Relaxed structures: Ca3NiMnO6

Biaxial strain was applied to Ca3NiMnO6 in the (11-20) plane. Positive strain is tensile. The atoms and the rest of the lattice relaxed, so that the only stress is the imposed one.

Ca3NiMnO6 (R-3c), -1.2% biaxial strain in the (11-20) plane, spin-polarized, not the ground state, relaxed in r2SCAN (VASP):
{"group": "C2/c", "cell": {"a": 8.661, "b": 9.198, "c": 6.251, "beta": 93.32}, "sites": [["Ca", "4e", 0, 0.3867, 0.75], ["Ca", "8f", 0.1825, 0.0682, 0.8858], ["Mn", "4d", 0.25, 0.25, 0.5], ["Ni", "4e", 0, 0.2491, 0.25], ["O", "8f", 0.0658, 0.1445, 0.5398], ["O", "8f", 0.126, 0.4137, 0.4199], ["O", "8f", 0.2331, 0.1903, 0.2098]]}

Ca3NiMnO6 (R-3c), -1.2% biaxial strain in the (11-20) plane, spin-polarized, not the ground state, relaxed in PBEsol (GPAW):
{"group": "C2/c", "cell": {"a": 8.611, "b": 9.134, "c": 6.209, "beta": 93.17}, "sites": [["Ca", "4e", 0, 0.3863, 0.75], ["Ca", "8f", 0.1827, 0.0681, 0.8855], ["Mn", "4d", 0.25, 0.25, 0.5], ["Ni", "4e", 0, 0.2491, 0.25], ["O", "8f", 0.0646, 0.1444, 0.5405], ["O", "8f", 0.1256, 0.4147, 0.4186], ["O", "8f", 0.2328, 0.1894, 0.2084]]}

Ca3NiMnO6 (R-3c), -2.4% biaxial strain in the (11-20) plane, spin-polarized, not the ground state, relaxed in r2SCAN (VASP):
{"group": "C2/c", "cell": {"a": 8.555, "b": 9.276, "c": 6.175, "beta": 93.32}, "sites": [["Ca", "4e", 0, 0.3865, 0.75], ["Ca", "8f", 0.1834, 0.0678, 0.8848], ["Mn", "4d", 0.25, 0.25, 0.5], ["Ni", "4e", 0, 0.2483, 0.25], ["O", "8f", 0.0652, 0.1437, 0.5387], ["O", "8f", 0.1255, 0.4128, 0.4185], ["O", "8f", 0.2347, 0.1906, 0.2078]]}

Ca3NiMnO6 (R-3c), -2.4% biaxial strain in the (11-20) plane, spin-polarized, not the ground state, relaxed in PBEsol (GPAW):
{"group": "C2/c", "cell": {"a": 8.506, "b": 9.218, "c": 6.133, "beta": 93.17}, "sites": [["Ca", "4e", 0, 0.3861, 0.75], ["Ca", "8f", 0.1836, 0.0678, 0.8844], ["Mn", "4d", 0.25, 0.25, 0.5], ["Ni", "4e", 0, 0.2484, 0.25], ["O", "8f", 0.064, 0.1434, 0.5392], ["O", "8f", 0.1251, 0.4138, 0.4173], ["O", "8f", 0.2346, 0.1899, 0.2062]]}

Ca3NiMnO6 (R-3c), -3.6% biaxial strain in the (11-20) plane, spin-polarized, not the ground state, relaxed in r2SCAN (VASP):
{"group": "C2/c", "cell": {"a": 8.45, "b": 9.36, "c": 6.099, "beta": 93.32}, "sites": [["Ca", "4e", 0, 0.3866, 0.75], ["Ca", "8f", 0.1842, 0.0674, 0.8839], ["Mn", "4d", 0.25, 0.25, 0.5], ["Ni", "4e", 0, 0.2477, 0.25], ["O", "8f", 0.0646, 0.1428, 0.5376], ["O", "8f", 0.125, 0.4119, 0.4173], ["O", "8f", 0.2362, 0.1912, 0.2056]]}

Ca3NiMnO6 (R-3c), -3.6% biaxial strain in the (11-20) plane, spin-polarized, not the ground state, relaxed in PBEsol (GPAW):
{"group": "C2/c", "cell": {"a": 8.402, "b": 9.304, "c": 6.058, "beta": 93.17}, "sites": [["Ca", "4e", 0, 0.3857, 0.75], ["Ca", "8f", 0.1845, 0.0672, 0.8834], ["Mn", "4d", 0.25, 0.25, 0.5], ["Ni", "4e", 0, 0.2478, 0.25], ["O", "8f", 0.0635, 0.1425, 0.5383], ["O", "8f", 0.1246, 0.4129, 0.4162], ["O", "8f", 0.2359, 0.1903, 0.2041]]}

Ca3NiMnO6 (R-3c), -3.6% biaxial strain in the (11-20) plane, other dimensions held, spin-polarized, not the ground state, relaxed in r2SCAN (VASP):
{"group": "C2/c", "cell": {"a": 8.45, "b": 9.125, "c": 6.099, "beta": 93.32}, "sites": [["Ca", "4e", 0, 0.3838, 0.75], ["Ca", "8f", 0.1844, 0.0662, 0.8826], ["Mn", "4d", 0.25, 0.25, 0.5], ["Ni", "4e", 0, 0.2491, 0.25], ["O", "8f", 0.0639, 0.1434, 0.54], ["O", "8f", 0.125, 0.4146, 0.4183], ["O", "8f", 0.234, 0.19, 0.2061]]}

Ca3NiMnO6 (R-3c), -3.6% biaxial strain in the (11-20) plane, other dimensions held, spin-polarized, not the ground state, relaxed in PBEsol (GPAW):
{"group": "C2/c", "cell": {"a": 8.402, "b": 9.056, "c": 6.058, "beta": 93.17}, "sites": [["Ca", "4e", 0, 0.3829, 0.75], ["Ca", "8f", 0.1849, 0.0658, 0.8819], ["Mn", "4d", 0.25, 0.25, 0.5], ["Ni", "4e", 0, 0.2488, 0.25], ["O", "8f", 0.0626, 0.1431, 0.5408], ["O", "8f", 0.1245, 0.4156, 0.417], ["O", "8f", 0.2337, 0.189, 0.2045]]}
